Monoclinic V2AlO6 from first principles

V2AlO6 was built from V2InO6 (C2/m) by replacing In by Al.

r2SCAN: meta-GGA DFT (VASP), gave the structure
PBEsol: plane-wave DFT (VASP), relaxed for itself
SevenNet-l3i5: machine-learned potential, relaxed for itself

Computing times, on virtual CPUs of a shared AMD EPYC server
Method | k-points | One run
r2SCAN (VASP) | 10×10×5 | not given
r2SCAN (GPAW) | 10×10×5 | 24 min on 8 CPUs
PBEsol (VASP) | 10×10×5 | not given
SevenNet-l3i5 | n/a | under 1 s on 1 CPU
PBEsol+DMFT (w2dynamics) | 12×12×12 | not given
One run is the wall time to compute the 9-atom cell from scratch, at fixed geometry with those k-points, plus any analysis of its bands, orbitals and charges, which differs between methods. DMFT's k-points and times are for primitive cells, which can have fewer atoms, and one run covers its bands and all the iterations of its loop.

An atom moved by 1.2 Å as the cell relaxed, so its bonds may not be those that it was built with. The cell's proportions changed by 42% as it relaxed. A machine-learned potential finds that this structure, once disturbed, distorts and gains at least 16 meV per atom. r2SCAN often misses the gap of magnetic compounds like this one. The spins were started parallel, and another order may lie lower.

The crystal is monoclinic (C2/m). Its primitive cell in JSON:
{"lattice_angstrom": [[5.2599, 0.3729, 0.0951], [4.1969, 3.1925, 0.0951], [-2.7938, -1.0533, 7.0578]], "species": ["O", "O", "O", "O", "O", "O", "V", "V", "Al"], "fractional": [[0.0989, 0.0989, 0.8397], [0.9011, 0.9011, 0.1603], [0.3344, 0.3344, 0.4199], [0.6656, 0.6656, 0.5801], [0.3851, 0.3851, 0.8633], [0.6149, 0.6149, 0.1367], [0.2029, 0.2029, 0.7142], [0.7971, 0.7971, 0.2858], [0.0, 0.0, 0.0]]}

Formation energy (eV/atom): r2SCAN gives −2.706, PBEsol gives −2.530
Spin moment per atom (μB): r2SCAN gives 0.11, PBEsol gives 0.11
Volume per atom (Å³): r2SCAN gives 12.04, PBEsol gives 12.29, SevenNet-l3i5 gives 13.65
Bulk modulus (GPa): SevenNet-l3i5 gives 24

It has no band gap in r2SCAN, and the states at the Fermi level are mainly V d. Dynamical mean-field theory (PBEsol+DMFT in w2dynamics; U = 5.8 eV and J = 0.64 eV on V d; a static U of 8 eV on O p) describes the paramagnet at 600 K. Such results depend on U and J, and some true Mott insulators stay metals. The paramagnet is a Fermi liquid. It has a mass enhancement of 1.6 and no large unscreened d moment.

At 0 K, SevenNet-l3i5 finds it unstable, with imaginary vibration at the zone centre (down to 536i cm⁻¹).